Relaxed structures: Bi

Films of Bi with (0001) faces were cut to different thicknesses. Each has the bulk's composition, and bare surfaces. The in-plane lattice was held at the bulk's, and all atoms relaxed.

Bi (R-3m), relaxed in r2SCAN+D4 (VASP):
{"group": "R-3m", "cell": {"a": 4.529, "c": 12.082}, "sites": [["Bi", "6c", 0, 0, 0.2334]]}

The (0001) surface of Bi (R-3m), 3.9 Å film, relaxed in r2SCAN (VASP):
2
Lattice="4.5351 0 0 -2.2675 3.9275 0 0 0 14.6281" pbc="T T F"
Bi 2.268 1.309 6.5
Bi 0 0 8.128

The (0001) surface of Bi (R-3m), 3.9 Å film, relaxed in r2SCAN+D4 (VASP):
2
Lattice="4.5279 0 0 -2.264 3.9213 0 0 0 14.6281" pbc="T T F"
Bi 2.264 1.307 6.496
Bi 0 0 8.132

The (0001) surface of Bi (R-3m), 7.8 Å film, relaxed in r2SCAN (VASP):
4
Lattice="4.5351 0 0 -2.2675 3.9275 0 0 0 18.5054" pbc="T T F"
Bi 2.268 1.309 6.334
Bi 0 0 7.945
Bi 0 2.618 10.561
Bi 2.268 1.309 12.171

The (0001) surface of Bi (R-3m), 7.8 Å film, relaxed in r2SCAN+D4 (VASP):
4
Lattice="4.5279 0 0 -2.264 3.9213 0 0 0 18.5054" pbc="T T F"
Bi 2.264 1.307 6.364
Bi 0 0 7.98
Bi 0 2.614 10.525
Bi 2.264 1.307 12.141

The (0001) surface of Bi (R-3m), 11.6 Å film, relaxed in r2SCAN (VASP):
6
Lattice="4.5351 0 0 -2.2675 3.9275 0 0 0 22.3827" pbc="T T F"
Bi 2.268 1.309 6.188
Bi 0 0 7.8
Bi 0 2.618 10.389
Bi 2.268 1.309 11.994
Bi 0 0 14.582
Bi 0 2.618 16.194

The (0001) surface of Bi (R-3m), 11.6 Å film, relaxed in r2SCAN+D4 (VASP):
6
Lattice="4.5279 0 0 -2.264 3.9213 0 0 0 22.3827" pbc="T T F"
Bi 2.264 1.307 6.27
Bi 0 0 7.888
Bi 0 2.614 10.388
Bi 2.264 1.307 11.994
Bi 0 0 14.494
Bi 0 2.614 16.113

The (0001) surface of Bi (R-3m), 15.5 Å film, relaxed in r2SCAN (VASP):
8
Lattice="4.5351 0 0 -2.2675 3.9275 0 0 0 26.2601" pbc="T T F"
Bi 2.268 1.309 6.074
Bi 0 0 7.686
Bi 0 2.618 10.255
Bi 2.268 1.309 11.862
Bi 0 0 14.398
Bi 0 2.618 16.005
Bi 2.268 1.309 18.574
Bi 0 0 20.186

The (0001) surface of Bi (R-3m), 15.5 Å film, relaxed in r2SCAN+D4 (VASP):
8
Lattice="4.5279 0 0 -2.264 3.9213 0 0 0 26.2601" pbc="T T F"
Bi 2.264 1.307 6.179
Bi 0 0 7.798
Bi 0 2.614 10.292
Bi 2.264 1.307 11.903
Bi 0 0 14.357
Bi 0 2.614 15.968
Bi 2.264 1.307 18.463
Bi 0 0 20.081
